Monoclinic HfNbSiGeO8 from first principles

This crystal was built from HfTiGe2O8 (Cm; itself made from TiO2 by substitution) by replacing Ti by Sn, then replacing 50% of the Ge by Si in an ordered pattern, then replacing Sn by Nb.

We optimised the atoms and lattice with plane-wave PBE, keeping the symmetry. For comparison we relaxed it with the machine-learned potential MACE-MPA-0.

Computing times, on virtual CPUs of a shared Intel Xeon (Granite Rapids) server
Method | k-points | One run
PBE | 8×8×4 | 2.9 min on 1 CPU
r2SCAN | 8×8×4 | 3.9 min on 1 CPU
MACE-MPA-0 | n/a | under 1 s on 1 CPU
One run is the wall time to compute the 12-atom cell from scratch, at fixed geometry with those k-points, plus any analysis of its bands, orbitals and charges, which differs between methods.

The density of states is a broadened average over interpolated bands, and can be 20% or more from the value at the Fermi level itself.

data_HfNbSiGeO8
_symmetry_space_group_name_H-M 'Cm'
_symmetry_Int_Tables_number 8
_cell_length_a 10.649
_cell_length_b 3.827
_cell_length_c 7.519
_cell_angle_alpha 90
_cell_angle_beta 110.94
_cell_angle_gamma 90
loop_
_atom_site_label
_atom_site_fract_x
_atom_site_fract_y
_atom_site_fract_z
O1 0.0559 0 0.776
O2 0.7657 0 0.8859
O3 0.411 0 0.9531
O4 0.212 0 0.6169
O5 0.0487 0 0.2771
O6 0.827 0 0.4179
O7 0.47 0 0.4822
O8 0.2107 0 0.0944
Nb1 0.2672 0 0.3769
Si1 0.2337 0 0.8694
Ge1 0.0191 0 0.5081
Hf1 0.979 0 0.9921

Property | Method and value
Formation energy (eV/atom) | PBE gives −2.429, MACE-MPA-0 gives −2.611
Volume per atom (Å³) | PBE gives 11.92, MACE-MPA-0 gives 11.89
Density of states within 0.4 eV of E_F (states/eV per atom) | PBE gives 0.25

It has no band gap in PBE, and the states at the Fermi level are mainly Nb d.

At 0 K, MACE-MPA-0 finds it unstable, with imaginary vibration at the zone centre (down to 204i cm⁻¹).